Computed properties of ScAgCd2 (Fm-3m)

ScAgCd2 was built from ScAgZn2 (Fm-3m) by replacing Zn by Cd.

How was it computed?
The geometry is from r2SCAN (our DFT code, 500 eV cutoff) under symmetry constraints. Values from the hybrid HSE06 (our DFT code) and PBEsol (Quantum ESPRESSO) follow a separate relaxation.

Computing times, on virtual CPUs of a shared AMD EPYC server
Method | k-points | One run
r2SCAN (our DFT code) | 11×11×11 | 23 s on 1 CPU
r2SCAN (VASP) | 11×11×11 | not given
PBEsol (Quantum ESPRESSO) | 11×11×11 | not given
r2SCAN-L (VASP) | 11×11×11 | not given
rSCAN (VASP) | 11×11×11 | not given
HSE06 (our DFT code) | 10×10×10 | 27 s on 8 CPUs
HSE03 (our DFT code) | 10×10×10 | 26 s on 8 CPUs
One run is the wall time to compute the 4-atom cell from scratch, at fixed geometry with those k-points, plus any analysis of its bands, orbitals and charges, which differs between methods.

HSE06 tends to make a metal's bands too wide and its moments too large, so a GGA is often nearer to measurement. The density of states is a broadened average over interpolated bands, and can be 20% or more from the value at the Fermi level itself.

Where are the atoms?
The crystal is cubic (Fm-3m). Its primitive cell in JSON:
{"lattice_angstrom": [[0.0, 3.4003, 3.4003], [3.4003, 0.0, 3.4003], [3.4003, 3.4003, 0.0]], "species": ["Sc", "Cd", "Cd", "Ag"], "fractional": [[0.0, 0.0, 0.0], [0.25, 0.25, 0.25], [0.75, 0.75, 0.75], [0.5, 0.5, 0.5]]}

What does the calculation predict?
Property | Method and value
Formation energy (eV/atom) | r2SCAN gives −0.216, HSE06 gives −0.207, PBEsol gives −0.250
Volume per atom (Å³) | r2SCAN gives 19.66, HSE06 gives 20.04, PBEsol gives 18.98
Bulk modulus (GPa) | HSE06 gives 74
Density of states at E_F (states/eV per atom) | r2SCAN gives 0.43, HSE06 gives 0.38, PBEsol gives 0.43
Shear modulus (GPa) | HSE06 gives 26
Highest phonon at Γ (cm⁻¹) | r2SCAN gives 209, HSE06 gives 208, PBEsol gives 215

It has no band gap in r2SCAN. It has none in HSE06 or HSE03 either. LDA in our DFT code disagrees on the bulk modulus, giving 99 GPa. Local-orbital PBEsol in the program SIESTA disagrees on the bulk modulus, giving 97 GPa.

What is known of its stability?
At 0 K, r2SCAN finds no imaginary vibration at the zone centre, though the machine-learned potential SevenNet-l3i5 finds a vibration that is very soft or unstable.